Co6PdNi5 (Immm)

This crystal was built from Co6PtNi5 (Immm) by replacing Pt by Pd.

Method
r2SCAN: meta-GGA DFT (VASP), gave the structure
PBEsol: plane-wave DFT (VASP), relaxed for itself
MACE-MPA-0: machine-learned potential, relaxed for itself

Computing times, on virtual CPUs of a shared Intel Xeon server
Method | k-points | One run
r2SCAN (VASP) | 10×10×10 | 15 min on 16 CPUs
PBEsol (VASP) | 10×10×10 | 4.2 min on 16 CPUs
mTASK (VASP) | 10×10×10 | 58 min on 16 CPUs
MACE-MPA-0 | n/a | under 1 s on 1 CPU
One run is the wall time to compute the 12-atom cell from scratch, at fixed geometry with those k-points, plus any analysis of its bands, orbitals and charges, which differs between methods.

r2SCAN tends to overstate a metal's moments. The spins were started parallel, and another order may lie lower. The k-mesh alone can make changes of about 3% in the density of states, so its trend here is hardly resolved.

Structure
The crystal is orthorhombic (Immm). Its primitive cell in extended XYZ format, in Å:
12
Lattice="3.4619 0 0 -1.7309 3.6599 5.2417 1.7309 -3.6599 5.2417" pbc="T T T"
Co 1.731 -1.896 5.242
Co 1.731 1.896 5.242
Co 0 1.859 3.466
Co 3.462 -1.859 7.017
Co 3.462 -1.859 3.466
Co 0 1.859 7.017
Ni 1.731 0 0
Ni 0 0 1.738
Ni 0 0 8.745
Ni 1.731 0 3.426
Ni 1.731 0 7.058
Pd 0 0 5.242

Properties
Method | Formation energy (eV/atom) | Spin moment per atom (μB) | Volume per atom (Å³) | Bulk modulus (GPa)
r2SCAN | −0.003 | 1.26 | 11.07 | n/a
PBEsol | 0.030 | 1.15 | 10.78 | n/a
MACE-MPA-0 | 0.034 | n/a | 11.39 | 213

It has no band gap in r2SCAN, and the states at the Fermi level are mainly Co d and Ni d. r2SCAN in the program GPAW has no result, as it didn't converge within the allowed steps.

Stability
At 0 K, MACE-MPA-0 finds no imaginary vibration in a supercell of 24 atoms.